Relaxed structures: SiGe

One point defect at a time was put into SiGe: Ge-on-Si antisite; Ge vacancy; Si-on-Ge antisite. The perfect cell has 64 atoms. Its lattice was held, and the atoms relaxed.

A neutral Ge-on-Si antisite in SiGe (R-3m), 64-atom cell, relaxed in PBEsol:
{"group": "R3m", "cell": {"a": 15.683, "c": 19.179}, "sites": [["Ge", "3a", 0, 0, 0.4359], ["Ge", "3a", 0, 0, 0.5641], ["Ge", "3a", 0, 0, 0.939], ["Ge", "9b", 0.0834, 0.1668, 0.231], ["Ge", "9b", 0.0835, 0.167, 0.103], ["Ge", "9b", "1/6", 0.3333, 0.8974], ["Ge", "9b", 0.1667, 0.3333, 0.7693], ["Ge", "9b", 0.167, 0.0835, 0.7688], ["Ge", "9b", 0.1694, 0.0847, 0.8967], ["Ge", "18c", "1/12", 0.4166, 0.1026], ["Ge", "18c", 0.0836, 0.4167, 0.2307], ["Si", "3a", 0, 0, 0.0631], ["Si", "9b", 0, 0.5, 0.9389], ["Si", "9b", 0.0002, 0.5001, 0.061], ["Si", "9b", 0.0833, 0.1667, 0.6055], ["Si", "9b", 0.0834, 0.1667, 0.7278], ["Si", "9b", 0.1667, 0.0833, 0.2722], ["Si", "9b", 0.1667, 0.0833, 0.3945], ["Si", "18c", 0.0828, 0.4161, 0.6055], ["Si", "18c", 0.0834, 0.4167, 0.7278]]}

A neutral Ge vacancy in SiGe (R-3m), 64-atom cell, relaxed in PBEsol:
{"group": "R3m", "cell": {"a": 15.683, "c": 19.179}, "sites": [["Ge", "3a", 0, 0, 0.7031], ["Ge", "9b", 0.0014, 0.5007, 0.6845], ["Ge", "9b", 0.0835, 0.1669, 0.4807], ["Ge", "9b", 0.0835, 0.167, 0.3523], ["Ge", "9b", 0.1663, 0.0831, 0.0191], ["Ge", "9b", 0.1667, 0.3335, 0.1471], ["Ge", "9b", 0.1674, 0.0837, 0.1474], ["Ge", "18c", 0.0006, 0.244, 0.8145], ["Ge", "18c", 0.0849, 0.4179, 0.3529], ["Si", "3a", 0, 0, 0.1887], ["Si", "3a", 0, 0, 0.3111], ["Si", "9b", 0.0002, 0.5001, 0.3113], ["Si", "9b", 0.0717, 0.1433, 0.8513], ["Si", "9b", 0.0818, 0.1637, 0.9744], ["Si", "9b", 0.1615, 0.0808, 0.6467], ["Si", "9b", 0.1656, 0.0828, 0.523], ["Si", "9b", 0.1671, 0.3342, 0.5221], ["Si", "18c", 0, 0.2509, 0.311], ["Si", "18c", 0.083, 0.4144, 0.8554]]}

A neutral Si-on-Ge antisite in SiGe (R-3m), 64-atom cell, relaxed in PBEsol:
{"group": "R3m", "cell": {"a": 15.683, "c": 19.179}, "sites": [["Ge", "3a", 0, 0, 0.6879], ["Ge", "9b", 0.0002, 0.5001, 0.6858], ["Ge", "9b", 0.0833, 0.1667, 0.3526], ["Ge", "9b", 0.0833, 0.1667, 0.4807], ["Ge", "9b", 0.1667, 0.0833, 0.0193], ["Ge", "9b", 0.1667, 0.3334, 0.1474], ["Ge", "9b", 0.1667, 0.0833, 0.1474], ["Ge", "18c", 0.0834, 0.4167, 0.3526], ["Ge", "18c", 0.0839, 0.4172, 0.4807], ["Si", "3a", 0, 0, 0.1889], ["Si", "3a", 0, 0, 0.3111], ["Si", "3a", 0, 0, 0.814], ["Si", "9b", 0, 0.5, 0.3111], ["Si", "9b", 0.0821, 0.1641, 0.8549], ["Si", "9b", 0.0831, 0.1663, 0.9775], ["Si", "9b", 0.1663, 0.0831, 0.6448], ["Si", "9b", 0.1665, 0.0832, 0.5224], ["Si", "9b", 0.1667, 0.3333, 0.5222], ["Si", "18c", 0.0833, 0.4164, 0.8555], ["Si", "18c", 0.0833, 0.4166, 0.9778]]}
